Relaxed structures: PdNi3

Films of PdNi3 with (010) faces were cut to different thicknesses. Each has the bulk's composition, and bare surfaces. The in-plane lattice was held at the bulk's, and all atoms relaxed.

The (010) surface of PdNi3 (P21/m), 3.6 Å film, spin-polarized, relaxed in PBEsol (VASP):
8
Lattice="5.6385 -0.001 0 -2.2329 4.5622 0 0 0 14.7923" pbc="T T F"
Pd 4.224 1.421 6.401
Ni 1.935 0.264 6.618
Ni 0.907 2.6 6.614
Ni 3.118 3.697 6.633
Ni 0.287 0.864 8.16
Ni 2.499 1.962 8.178
Ni 1.471 4.298 8.174
Pd -0.819 3.14 8.391

The (010) surface of PdNi3 (P21/m), 5.4 Å film, spin-polarized, relaxed in PBEsol (VASP):
12
Lattice="5.6385 -0.001 0 -2.2329 4.5622 0 0 0 16.5847" pbc="T T F"
Pd 4.215 1.384 6.388
Ni 1.917 0.312 6.622
Ni 0.959 2.58 6.622
Ni 3.082 3.704 6.626
Ni 0.276 0.859 8.292
Ni 2.531 1.97 8.292
Pd -0.817 3.129 8.292
Ni 1.448 4.297 8.292
Ni 1.917 0.312 9.963
Ni 0.959 2.58 9.962
Ni 3.082 3.704 9.959
Pd 4.215 1.384 10.196

The (010) surface of PdNi3 (P21/m), 7.2 Å film, spin-polarized, relaxed in PBEsol (VASP):
16
Lattice="5.6385 -0.001 0 -2.2329 4.5622 0 0 0 18.377" pbc="T T F"
Pd 4.219 1.39 6.409
Ni 1.934 0.333 6.598
Ni 0.949 2.59 6.599
Ni 3.082 3.705 6.609
Ni 0.305 0.866 8.275
Ni 2.493 1.983 8.293
Pd -0.812 3.172 8.277
Ni 1.463 4.264 8.283
Ni 1.943 0.297 10.094
Pd 4.218 1.389 10.1
Ni 0.912 2.578 10.084
Ni 3.1 3.695 10.102
Ni 0.324 0.856 11.768
Ni 2.456 1.971 11.778
Ni 1.472 4.229 11.779
Pd -0.814 3.171 11.968
